Crystal record: Tl2GeF6 (Fm-3m)

The starting structure is a calculated one from the Alexandria database (agm002148402).

How was it computed?
The geometry is from r2SCAN (VASP, 520 eV cutoff) under symmetry constraints. Single-point runs followed with the hybrid HSE06 (VASP). Values from PBEsol (Quantum ESPRESSO) and the machine-learned potential PET-MAD-S 1.6 follow a separate relaxation.

Computing times, on virtual CPUs of a shared Intel Xeon server
Method | k-points | One run
r2SCAN (VASP) | 5×5×5 | not given
PBEsol (Quantum ESPRESSO) | 5×5×5 | 2.2 min on 1 CPU
r2SCAN-L (VASP) | 5×5×5 | not given
HSEsol (VASP) | 3×3×3 | not given
HSE06 (VASP) | 3×3×3 | not given
PET-MAD-S 1.6 | n/a | under 1 s on 1 CPU
One run is the wall time to compute the 9-atom cell from scratch, at fixed geometry with those k-points, plus any analysis of its bands, orbitals and charges, which differs between methods. Semilocal runs correct the energies, forces and stresses of HSE06 (VASP) for a coarse k-mesh, and a single run's time leaves them out.

Spin-orbit coupling is left out of the properties listed below, though the crystal holds Tl. The HSE06 k-mesh is coarse, which can put its gap about 0.05 eV off.

Where are the atoms?
The crystal is cubic (Fm-3m). Its primitive cell in extended XYZ format, in Å:
9
Lattice="0 4.2508 4.2508 4.2508 0 4.2508 4.2508 4.2508 0" pbc="T T T"
F 1.814 4.251 4.251
F 6.688 4.251 4.251
F 4.251 1.814 4.251
F 4.251 6.688 4.251
F 4.251 4.251 1.814
F 4.251 4.251 6.688
Ge 0 0 0
Tl 2.125 2.125 2.125
Tl 6.376 6.376 6.376

Ge has 6 F at 1.81 Å.

What does the calculation predict?
Property | r2SCAN | HSE06 | PBEsol | PET-MAD-S 1.6
Band gap (eV) | 5.24 | 6.02 | 4.63 | n/a
Formation energy (eV/atom) | −2.461 | n/a | −2.243 | −2.486
Volume per atom (Å³) | 17.07 | n/a | 17.02 | 17.34
Bulk modulus (GPa) | n/a | n/a | 23 | 22
Harmonic-mean electron mass (m_e) | 0.568 | 0.544 | 0.571 | n/a
Harmonic-mean hole mass (m_e) | 1.31 | n/a | 1.22 | n/a
Shear modulus (GPa) | n/a | n/a | 7 | 12

In r2SCAN the gap is direct; the valence edge is mainly Tl s and F p.

What is known of its stability?
At 0 K, PBEsol finds no imaginary vibration at the zone centre.